Relaxed structures: Nb3Mo3PtAl

Biaxial strain was applied to Nb3Mo3PtAl in the (100) plane. Positive strain is tensile. The atoms and the rest of the lattice relaxed, so that the only stress is the imposed one.

Nb3Mo3PtAl (Pmm2), -0.75% biaxial strain in the (100) plane, relaxed in PBEsol (VASP):
{"group": "Pmm2", "cell": {"a": 5.007, "b": 5.034, "c": 5.006}, "sites": [["Al", "1a", 0, 0, 0.0016], ["Mo", "1b", 0, 0.5, 0.244], ["Mo", "2h", 0.5, 0.2478, 0.0046], ["Nb", "1b", 0, 0.5, 0.7483], ["Nb", "2e", 0.2512, 0, 0.4993], ["Pt", "1d", 0.5, 0.5, 0.4984]]}

Nb3Mo3PtAl (Pmm2), -1.5% biaxial strain in the (100) plane, relaxed in PBEsol (VASP):
{"group": "Pmm2", "cell": {"a": 4.969, "b": 5.058, "c": 4.968}, "sites": [["Al", "1a", 0, 0, 0.0013], ["Mo", "1b", 0, 0.5, 0.2434], ["Mo", "2h", 0.5, 0.2482, 0.0047], ["Nb", "1b", 0, 0.5, 0.7489], ["Nb", "2e", 0.2514, 0, 0.4992], ["Pt", "1d", 0.5, 0.5, 0.4986]]}

Nb3Mo3PtAl (Pmm2), -2.25% biaxial strain in the (100) plane, relaxed in PBEsol (VASP):
{"group": "Pmm2", "cell": {"a": 4.931, "b": 5.083, "c": 4.93}, "sites": [["Al", "1a", 0, 0, 0.0011], ["Mo", "1b", 0, 0.5, 0.2429], ["Mo", "2h", 0.5, 0.2485, 0.0047], ["Nb", "1b", 0, 0.5, 0.7495], ["Nb", "2e", 0.2517, 0, 0.4992], ["Pt", "1d", 0.5, 0.5, 0.4987]]}

Nb3Mo3PtAl (Pmm2), -2.25% biaxial strain in the (100) plane, other dimensions held, relaxed in PBEsol (VASP):
{"group": "Pmm2", "cell": {"a": 4.931, "b": 5.01, "c": 4.93}, "sites": [["Al", "1a", 0, 0, 0.0014], ["Mo", "1b", 0, 0.5, 0.2437], ["Mo", "2h", 0.5, 0.2481, 0.0042], ["Nb", "1b", 0, 0.5, 0.7492], ["Nb", "2e", 0.2513, 0, 0.4994], ["Pt", "1d", 0.5, 0.5, 0.4985]]}
